Crystal record: HoCoO3 (Pnma)

The starting structure is Materials Project mp-20570.

Method
VASP relaxed the atoms and the lattice in PBE+U, with PBE PAW potentials (O, Co, Ho_3), a 520 eV cutoff, Gaussian smearing of 0.05 eV, U = 3.32 eV on Co d and 4×3×5 k-points along the computed cell's own vectors. The spins are collinear and spin–orbit coupling is left out, so no moment has an orbital part. An atom's moment is the part within a sphere round it, so the atoms' moments needn't add up to the cell's.

Computing times, on virtual CPUs of a shared server
Method | k-points | Work | Runs | Total CPU time
PBE+U (VASP) | 4×3×5 | 1 cell of 20 atoms, relaxed | 32 | 34 h
A total includes any relaxation, mostly from another method's geometry, and further runs for band edges, spin states, other properties or references, whose cells and meshes can differ.

The 4f electrons of Ho are frozen in the core, as in Ho³⁺, so no computed moment includes theirs. By Hund's rules the free ion has 10 μB, from spin and orbit together, and a crystal's field can lower that. The PBE+U formation energy is against the pure elements, each relaxed by the same method but with no U on Co. It includes the fitted corrections of Wang et al. (2021) that the Materials Project uses: −0.687 eV for each O and −1.638 eV for each Co. In a test on known compounds, such values lay typically 0.05 eV per atom from measured enthalpies, and over 0.18 in one case of ten. It doesn't show whether the crystal is stable against other compounds.

Results
Property | Method and value
Net spin moment of the 20-atom cell, without the 4f electrons of Ho | PBE+U gives 0.00 μB
Formation energy | PBE+U gives −2.666 eV/atom
Volume | PBE+U gives 10.38 Å³ per atom

In PBE+U the state given has no atom with a moment of 0.1 μB or more, and a gap at the computed k-points. Its spins started with sizes of 0.6 μB on Co. The crystal was first relaxed from a start with parallel spins, and two other patterns of signs were then tried at that geometry. Both ended with much the same moments as the first. An order that wasn't tried may lie lower. The same was done from high starting moments on Co, which ended 10 meV per atom higher, with up to 3.0 μB on Co. The relaxation kept the symmetry of the atoms and their starting spins. Any distortions of under 0.02 Å were then averaged out.

Structure
The crystal is orthorhombic (Pnma). Its 20-atom cell in extended XYZ format, in Å:
20
Lattice="5.4648 0 0 0 7.3852 0 0 0 5.1423" pbc="T T T"
O 1.649 3.314 3.56
O 1.083 4.071 0.989
O 4.381 0.378 4.154
O 3.816 7.007 1.583
O 3.816 4.071 1.583
O 4.381 3.314 4.154
O 1.083 7.007 0.989
O 1.649 0.378 3.56
O 2.571 1.846 0.527
O 0.162 5.539 3.099
O 2.894 5.539 4.615
O 5.303 1.846 2.044
Co 0 3.693 2.571
Co 2.732 3.693 0
Co 2.732 0 0
Co 0 0 2.571
Ho 5.063 5.539 0.105
Ho 3.134 1.846 2.676
Ho 2.331 5.539 2.466
Ho 0.402 1.846 5.038

Spin moments in μB, without the 4f electrons of Ho, in the same order of atoms:
PBE+U: 0.00 0.00 0.00 0.00 0.00 0.00 0.00 0.00 0.00 0.00 0.00 0.00 0.00 0.00 0.00 0.00 0.00 0.00 0.00 0.00

Experiment
The measured lattice constant a is 5.4159 Å (Alonso et al., 2006), while PBE+U gives 5.465 Å. The measured lattice constant b is 7.3751 Å (Alonso et al., 2006), while PBE+U gives 7.385 Å. The measured lattice constant c is 5.1437 Å (Alonso et al., 2006), while PBE+U gives 5.142 Å. The measured ordered moment of Ho is 6.48 μB at 2 K (Muñoz et al., 2012; it includes the orbital moment).